La2RhCo3As4 (P-4m2)

The starting structure is a calculated one from the Alexandria database (agm004537817).

Structure relaxed by PBEsol in our DFT code. Also run on that structure: the hybrid HSE06 (our DFT code). Relaxed separately: the machine-learned potential PET-OMat-S and r2SCAN (our DFT code).

Computing times, on virtual CPUs of a shared AMD EPYC server
Method | k-points | One run
PBEsol (our DFT code) | 7×7×3 | 69 s on 1 CPU
OFR2 (VASP) | 7×7×3 | not given
r2SCAN (our DFT code) | 7×7×3 | 76 s on 1 CPU
HSE06 (our DFT code) | 7×7×3 | 2.1 min on 8 CPUs
PET-OMat-S | n/a | under 1 s on 1 CPU
PBEsol+DMFT (w2dynamics) | 8×8×4 | not given
One run is the wall time to compute the 10-atom cell from scratch, at fixed geometry with those k-points, plus any analysis of its bands, orbitals and charges, which differs between methods. DMFT's k-points and times are for primitive cells, which can have fewer atoms, and one run covers its bands and all the iterations of its loop.

HSE06 tends to make a metal's bands too wide and its moments too large, so a GGA is often nearer to measurement. The density of states is a broadened average over interpolated bands, and can be 20% or more from the value at the Fermi level itself. Bulk La2RhCo3As4 was computed with parallel spins. At its relaxed geometry under PBEsol, the lower of two antiparallel starts ends within 15 meV per magnetic atom, so the true order is left open.

The crystal is tetragonal (P-4m2). Its primitive cell in POSCAR format:
La2RhCo3As4
1.0
4.1709 0 0
0 4.1709 0
0 0 9.5064
Co As Rh La
3 4 1 2
Direct
0 0 0
0 0.5 0.6121
0.5 0 0.3879
0.5 0.5 0.5
0 0 0.5
0 0.5 0.86
0.5 0 0.14
0.5 0.5 0
0 0.5 0.2559
0.5 0 0.7441

Property | Method and value
Formation energy (eV/atom) | PBEsol gives −0.868, PET-OMat-S gives −0.819, r2SCAN gives −0.844
Bulk modulus (GPa) | PBEsol gives 144, PET-OMat-S gives 120, r2SCAN gives 131
Density of states within 0.4 eV of E_F (states/eV per atom) | PBEsol gives 0.63, r2SCAN gives 0.56, HSE06 gives 0.38
Shear modulus (GPa) | PBEsol gives 70, PET-OMat-S gives 57, r2SCAN gives 67

r2SCAN-L in the program VASP has no result, as it failed a test of convergence.

At 0 K, PBEsol finds no imaginary vibration at the zone centre.